Computed properties of WMoSi3 (C2/m)

WMoSi3 was modelled from WMoAs3 (C2/m; itself made from Mo2As3 by substitution) by replacing As by Si.

Structure relaxed by PBEsol in the program GPAW. Relaxed separately: the machine-learned potential MACE-MPA-0.

Computing times, on virtual CPUs of a shared server
Method | k-points | One run
PBEsol (GPAW) | 10×10×4 | 3.6 min on 8 CPUs
r2SCAN (VASP) | 10×10×4 | not given
MACE-MPA-0 | n/a | under 1 s on 1 CPU
One run is the wall time to compute the 10-atom cell from scratch, at fixed geometry with those k-points, plus any analysis of its bands, orbitals and charges, which differs between methods.

The cell's proportions changed by 26% as it relaxed. The density of states is a broadened average over interpolated bands, and can be 20% or more from the value at the Fermi level itself.

The crystal is monoclinic (C2/m). Its primitive cell in JSON:
{"lattice_angstrom": [[6.2369, -1.5279, 0.7337], [6.2369, 1.5279, 0.7337], [-4.2633, 0.0, 7.3687]], "species": ["Si", "Si", "Si", "Si", "Si", "Si", "Mo", "Mo", "W", "W"], "fractional": [[0.1022, 0.1022, 0.0314], [0.8978, 0.8978, 0.9686], [0.4625, 0.4625, 0.7373], [0.5375, 0.5375, 0.2627], [0.1073, 0.1073, 0.5843], [0.8927, 0.8927, 0.4157], [0.2082, 0.2082, 0.3606], [0.7918, 0.7918, 0.6394], [0.3226, 0.3226, 0.1464], [0.6774, 0.6774, 0.8536]]}

Property | PBEsol | MACE-MPA-0
Formation energy (eV/atom) | −0.059 | −0.021
Volume per atom (Å³) | 15.00 | 15.52
Bulk modulus (GPa) | n/a | 145
Density of states at E_F (states/eV per atom) | 0.52 | n/a

It has no band gap in PBEsol, and the states at the Fermi level are mainly Mo d and W d.

At 0 K, MACE-MPA-0 finds it unstable, with imaginary vibration in a supercell of 80 atoms (down to 60i cm⁻¹).